Relaxed structures: InAl2Sb3

One point defect at a time was put into InAl2Sb3: In-on-Al antisite; Sb-on-Al antisite; H interstitial. The perfect cell has 30 atoms. Its lattice was held, and the atoms relaxed.

A neutral In-on-Al antisite in InAl2Sb3 (I-4m2), 30-atom cell, relaxed in r2SCAN (VASP):
30
Lattice="-4.4634 -8.9268 0 8.9268 -4.4634 0 2.2317 -6.6951 9.4317" pbc="T T T"
In 0 -4.463 0.007
Sb 2.238 -8.815 1.641
Sb 6.688 -4.575 1.641
Sb 6.697 -8.957 1.712
Sb -2.232 -8.927 1.699
Sb 2.23 -4.433 1.712
In 2.232 -11.158 3.197
Al 6.732 -11.176 3.202
Al -2.268 -11.141 3.202
Al 2.247 -6.655 3.204
Al 6.68 -6.735 3.204
Sb 4.438 -15.625 4.716
Sb 0.026 -6.692 4.716
Sb 4.463 -6.695 4.725
Sb -0.105 -11.153 4.779
Sb 4.568 -11.164 4.779
Al -0.025 -13.396 6.245
Al 4.467 -13.408 6.242
Al -0.003 -8.909 6.242
Al 4.489 -8.921 6.245
Al 8.927 -8.927 6.231
Sb 6.68 -17.868 7.74
Sb 2.219 -13.369 7.708
Sb 6.695 -13.39 7.722
Sb 2.244 -8.948 7.708
Sb 6.71 -8.913 7.74
In 2.223 -15.592 9.414
In 6.72 -15.618 9.417
In 6.67 -11.162 9.417
In 2.241 -6.725 9.414

A neutral In-on-Al antisite in InAl2Sb3 (I-4m2), 30-atom cell, relaxed in PBEsol (VASP):
30
Lattice="-4.4533 -8.9065 0 8.9065 -4.4533 0 2.2266 -6.6799 9.3757" pbc="T T T"
In 0 -4.453 0.005
Sb 2.233 -8.8 1.629
Sb 6.674 -4.559 1.629
Sb -2.227 -8.907 1.683
Sb 6.683 -8.935 1.696
Sb 2.224 -4.425 1.696
Al 6.716 -11.151 3.181
Al -2.262 -11.116 3.181
In 2.227 -11.133 3.178
Al 6.665 -6.718 3.183
Al 2.242 -6.641 3.183
Sb 4.428 -15.59 4.688
Sb -0.101 -11.128 4.749
Sb 4.554 -11.139 4.749
Sb 0.025 -6.677 4.688
Sb 4.453 -6.68 4.697
Al -0.025 -13.366 6.21
Al 4.456 -13.378 6.207
Al -0.003 -8.888 6.207
Al 4.478 -8.901 6.21
Al 8.907 -8.907 6.196
Sb 6.665 -17.826 7.7
Sb 6.68 -13.36 7.681
Sb 2.214 -13.339 7.667
Sb 2.239 -8.927 7.667
Sb 6.695 -8.893 7.7
In 2.217 -15.557 9.359
In 6.704 -15.583 9.362
In 6.655 -11.137 9.362
In 2.236 -6.709 9.359

A neutral Sb-on-Al antisite in InAl2Sb3 (I-4m2), 30-atom cell, relaxed in r2SCAN (VASP):
30
Lattice="-4.4634 -8.9268 0 8.9268 -4.4634 0 2.2317 -6.6951 9.4317" pbc="T T T"
In 0 -4.463 0.018
Sb 2.253 -8.685 1.573
Sb 6.674 -4.705 1.573
Sb 6.7 -8.983 1.723
Sb -2.232 -8.927 1.697
Sb 2.226 -4.407 1.723
Sb 2.232 -11.158 3.186
Al 6.773 -11.194 3.2
Al -2.309 -11.123 3.2
Al 6.663 -6.78 3.217
Al 2.264 -6.61 3.217
Sb 4.412 -15.632 4.712
Sb 0.051 -6.685 4.712
Sb 4.463 -6.695 4.738
Sb 4.685 -11.174 4.85
Sb -0.222 -11.143 4.85
Al 4.459 -13.434 6.249
Al 0.005 -8.883 6.249
Al 8.927 -8.927 6.227
Al -0.031 -13.403 6.256
Al 4.494 -8.914 6.256
Sb 6.674 -17.871 7.74
Sb 2.212 -13.359 7.708
Sb 6.695 -13.39 7.704
Sb 2.252 -8.958 7.708
Sb 6.716 -8.91 7.74
In 2.211 -15.586 9.403
In 6.757 -15.61 9.396
In 6.633 -11.17 9.396
In 2.253 -6.731 9.403

A neutral Sb-on-Al antisite in InAl2Sb3 (I-4m2), 30-atom cell, relaxed in PBEsol (VASP):
30
Lattice="-4.4533 -8.9065 0 8.9065 -4.4533 0 2.2266 -6.6799 9.3757" pbc="T T T"
In 0 -4.453 0.02
Sb 2.25 -8.685 1.563
Sb 6.656 -4.675 1.563
Sb 6.685 -8.954 1.708
Sb -2.227 -8.907 1.678
Sb 2.221 -4.406 1.708
Al 6.753 -11.166 3.174
Al -2.3 -11.1 3.174
Sb 2.227 -11.133 3.175
Al 6.648 -6.757 3.198
Al 2.259 -6.603 3.198
Sb 4.407 -15.597 4.68
Sb 0.046 -6.669 4.68
Sb 4.453 -6.68 4.712
Sb -0.214 -11.117 4.823
Sb 4.667 -11.149 4.823
Al -0.023 -13.375 6.223
Al 4.446 -13.41 6.216
Al 0.007 -8.856 6.216
Al 4.476 -8.891 6.223
Al 8.907 -8.907 6.185
Sb 6.661 -17.827 7.69
Sb 6.68 -13.36 7.662
Sb 2.211 -13.331 7.676
Sb 2.242 -8.935 7.676
Sb 6.699 -8.893 7.69
In 2.207 -15.56 9.347
In 6.746 -15.578 9.337
In 6.614 -11.142 9.337
In 2.246 -6.707 9.347

A neutral H interstitial in InAl2Sb3 (I-4m2), 30-atom cell, spin-polarized, relaxed in r2SCAN (VASP):
31
Lattice="-4.4634 -8.9268 0 8.9268 -4.4634 0 2.2317 -6.6951 9.4317" pbc="T T T"
In -0.017 -0.046 0.002
Sb 6.611 -8.965 1.622
Sb 6.637 -4.415 1.644
Sb -2.257 -8.943 1.701
Sb 2.191 -8.928 1.673
Sb 2.169 -4.456 1.658
Al 6.349 -6.693 2.989
Al 2.119 -6.687 3.145
Al -2.14 -11.175 3.164
Al 2.236 -11.151 3.175
Al 6.637 -11.159 3.161
H 7.671 -6.693 3.974
Sb 0.042 -11.164 4.696
Sb 4.441 -11.156 4.688
Sb -0.08 -6.702 4.668
Sb 4.299 -6.684 4.677
Sb 4.931 -15.627 5.045
Al -0.036 -13.394 6.197
Al -0.042 -8.925 6.191
Al 4.406 -8.915 6.172
Al 4.472 -13.321 6.28
Al 8.921 -9.009 6.265
Sb 6.685 -17.914 7.726
Sb 2.196 -13.402 7.694
Sb 6.696 -13.352 7.742
Sb 2.189 -8.927 7.677
Sb 6.635 -8.891 7.66
In 2.191 -15.623 9.406
In 6.621 -15.644 9.36
In 2.168 -11.149 9.379
In 6.643 -11.095 9.393

A neutral H interstitial in InAl2Sb3 (I-4m2), 30-atom cell, spin-polarized, relaxed in PBEsol (VASP):
31
Lattice="-4.4533 -8.9065 0 8.9065 -4.4533 0 2.2266 -6.6799 9.3757" pbc="T T T"
Sb 6.606 -8.947 1.609
Sb 2.164 -4.451 1.646
Sb 6.627 -4.396 1.624
Sb -2.256 -8.919 1.687
Sb 2.187 -8.906 1.661
Al 6.339 -6.671 2.957
Al -2.138 -11.151 3.137
Al 6.622 -11.135 3.145
Al 2.128 -6.672 3.128
Al 2.224 -11.122 3.157
H 7.733 -6.677 3.93
Sb -0.074 -6.693 4.636
Sb 0.032 -11.138 4.67
Sb 4.427 -11.128 4.661
Sb 4.306 -6.666 4.659
Sb 4.895 -15.595 5.014
Al 4.393 -8.897 6.14
Al -0.039 -13.357 6.165
Al 8.887 -9.004 6.237
Al -0.05 -8.906 6.155
Al 4.444 -13.282 6.25
Sb 2.178 -8.903 7.633
Sb 6.612 -8.876 7.628
Sb 6.664 -17.861 7.678
Sb 2.18 -13.373 7.664
Sb 6.671 -13.334 7.693
In 6.607 -15.608 9.311
In 2.168 -11.119 9.32
In 6.625 -11.083 9.336
In 2.186 -15.592 9.357
In 2.213 -6.718 9.368
